Relaxed structures: Sn3GeO8

One point defect at a time was put into Sn3GeO8: O vacancy (site 1 of 3); Ge-on-Sn antisite (site 1 of 2). The perfect cell has 36 atoms. Its lattice was held, and the atoms relaxed.

Sn3GeO8 (C2/m), relaxed in PBE (Quantum ESPRESSO):
{"group": "C2/m", "cell": {"a": 9.412, "b": 6.313, "c": 4.754, "beta": 90.23}, "sites": [["Ge", "2a", 0, 0, 0], ["O", "4i", 0.1449, 0.5, 0.3227], ["O", "4i", 0.1518, 0, 0.2855], ["O", "8j", 0.0944, 0.2325, 0.8149], ["Sn", "2b", 0, 0.5, 0], ["Sn", "4f", 0.25, 0.25, 0.5]]}

A neutral O vacancy (site 1 of 3) in Sn3GeO8 (C2/m), 36-atom cell, relaxed in PBE (Quantum ESPRESSO):
35
Lattice="-4.6963 3.1564 -4.7452 4.7152 3.1564 -4.7637 0.0094 -6.3128 -4.7545" pbc="T T T"
Sn -2.332 -1.587 -11.86
O -1.452 -0.016 -10.82
O 0.874 -1.453 -10.402
O 0.878 1.442 -10.395
Ge -0.005 -0.02 -9.496
Sn -0.011 3.158 -9.536
O 3.9 -1.773 -8.571
O -0.873 -1.5 -8.613
O -0.884 1.461 -8.625
O -0.872 4.894 -8.649
O 1.44 -0.027 -8.165
O 1.386 -3.164 -7.96
O 1.356 3.177 -8.048
O -3.3 -0.039 -7.885
Sn -2.467 -4.549 -7.291
Sn 2.324 1.596 -7.216
Sn 2.368 -1.583 -7.114
Sn -2.32 1.572 -7.107
Sn -2.261 -1.643 -7.042
O 3.368 0.031 -6.343
O -1.31 3.153 -6.314
O -1.251 -3.202 -6.151
O 3.171 3.24 -6.23
O -1.398 -0.01 -6.086
O 0.943 1.468 -5.659
O 0.946 -1.459 -5.591
O -3.809 1.751 -5.591
O 0.96 -4.937 -5.53
Ge 4.47 3.172 -4.988
Sn 0.055 3.152 -4.776
Sn 0.08 -3.177 -4.667
Ge 0.035 0.004 -4.749
O -0.843 1.479 -3.907
O -0.844 -1.455 -3.839
O 1.45 0.005 -3.38

A neutral Ge-on-Sn antisite (site 1 of 2) in Sn3GeO8 (C2/m), 36-atom cell, relaxed in PBE (Quantum ESPRESSO):
36
Lattice="-4.6963 3.1564 -4.7452 4.7152 3.1564 -4.7637 0.0094 -6.3128 -4.7545" pbc="T T T"
O -1.392 0.002 -10.861
O 0.971 -1.48 -10.444
O 0.933 1.484 -10.393
Ge 0.065 -0.003 -9.54
Sn 0.043 3.18 -9.5
O -0.913 4.866 -8.675
O 3.871 -1.706 -8.589
O -0.841 -1.47 -8.638
O -0.83 1.482 -8.624
O 1.462 0.022 -8.155
O -3.216 -3.28 -8.095
O 1.374 -3.15 -7.958
O -3.306 -0.03 -7.993
O 1.426 3.29 -7.949
Sn -2.334 1.561 -7.151
Sn -2.328 -1.636 -7.145
Sn 2.362 -1.561 -7.113
Sn 2.357 1.636 -7.118
O -1.398 -3.29 -6.315
O 3.334 0.03 -6.27
O -1.346 3.15 -6.306
O 3.244 3.28 -6.168
O -1.434 -0.022 -6.108
O -3.843 1.706 -5.674
O 0.941 -4.866 -5.588
O 0.859 -1.482 -5.639
O 0.869 1.47 -5.625
Sn -0.015 -3.18 -4.763
Sn 0.009 3.156 -4.754
Ge -0.037 0.003 -4.724
O -0.905 -1.484 -3.87
O -0.943 1.48 -3.819
O 1.42 -0.002 -3.402
Ge -2.348 1.578 -2.373
Sn 2.358 1.578 -2.382
Ge 0 0 0
